Relaxed structures: TiMoN2

Hydrostatic pressure was applied to TiMoN2. The atoms and the lattice relaxed at each pressure.

TiMoN2 (P-6m2), at 3 GPa, relaxed in PBE (VASP):
{"group": "P-6m2", "cell": {"a": 2.859, "c": 5.566}, "sites": [["Mo", "1f", "2/3", "1/3", 0.5], ["N", "2h", "1/3", "2/3", 0.255], ["Ti", "1e", "2/3", "1/3", 0]]}

TiMoN2 (P-6m2), at 3 GPa, relaxed in r2SCAN (VASP):
{"group": "P-6m2", "cell": {"a": 2.851, "c": 5.559}, "sites": [["Mo", "1f", "2/3", "1/3", 0.5], ["N", "2h", "1/3", "2/3", 0.256], ["Ti", "1e", "2/3", "1/3", 0]]}

TiMoN2 (P-6m2), at 3 GPa, relaxed in PBEsol (SIESTA):
{"group": "P-6m2", "cell": {"a": 2.838, "c": 5.521}, "sites": [["Mo", "1f", "2/3", "1/3", 0.5], ["N", "2h", "1/3", "2/3", 0.2535], ["Ti", "1e", "2/3", "1/3", 0]]}

TiMoN2 (P-6m2), at 6 GPa, relaxed in PBE (VASP):
{"group": "P-6m2", "cell": {"a": 2.85, "c": 5.55}, "sites": [["Mo", "1f", "2/3", "1/3", 0.5], ["N", "2h", "1/3", "2/3", 0.2546], ["Ti", "1e", "2/3", "1/3", 0]]}

TiMoN2 (P-6m2), at 6 GPa, relaxed in r2SCAN (VASP):
{"group": "P-6m2", "cell": {"a": 2.843, "c": 5.544}, "sites": [["Mo", "1f", "2/3", "1/3", 0.5], ["N", "2h", "1/3", "2/3", 0.2556], ["Ti", "1e", "2/3", "1/3", 0]]}

TiMoN2 (P-6m2), at 6 GPa, relaxed in PBEsol (SIESTA):
{"group": "P-6m2", "cell": {"a": 2.829, "c": 5.507}, "sites": [["Mo", "1f", "2/3", "1/3", 0.5], ["N", "2h", "1/3", "2/3", 0.2532], ["Ti", "1e", "2/3", "1/3", 0]]}

TiMoN2 (P-6m2), at 9 GPa, relaxed in PBE (VASP):
{"group": "P-6m2", "cell": {"a": 2.841, "c": 5.536}, "sites": [["Mo", "1f", "2/3", "1/3", 0.5], ["N", "2h", "1/3", "2/3", 0.2542], ["Ti", "1e", "2/3", "1/3", 0]]}

TiMoN2 (P-6m2), at 9 GPa, relaxed in r2SCAN (VASP):
{"group": "P-6m2", "cell": {"a": 2.834, "c": 5.53}, "sites": [["Mo", "1f", "2/3", "1/3", 0.5], ["N", "2h", "1/3", "2/3", 0.2552], ["Ti", "1e", "2/3", "1/3", 0]]}

TiMoN2 (P-6m2), at 9 GPa, relaxed in PBEsol (SIESTA):
{"group": "P-6m2", "cell": {"a": 2.821, "c": 5.495}, "sites": [["Mo", "1f", "2/3", "1/3", 0.5], ["N", "2h", "1/3", "2/3", 0.2529], ["Ti", "1e", "2/3", "1/3", 0]]}
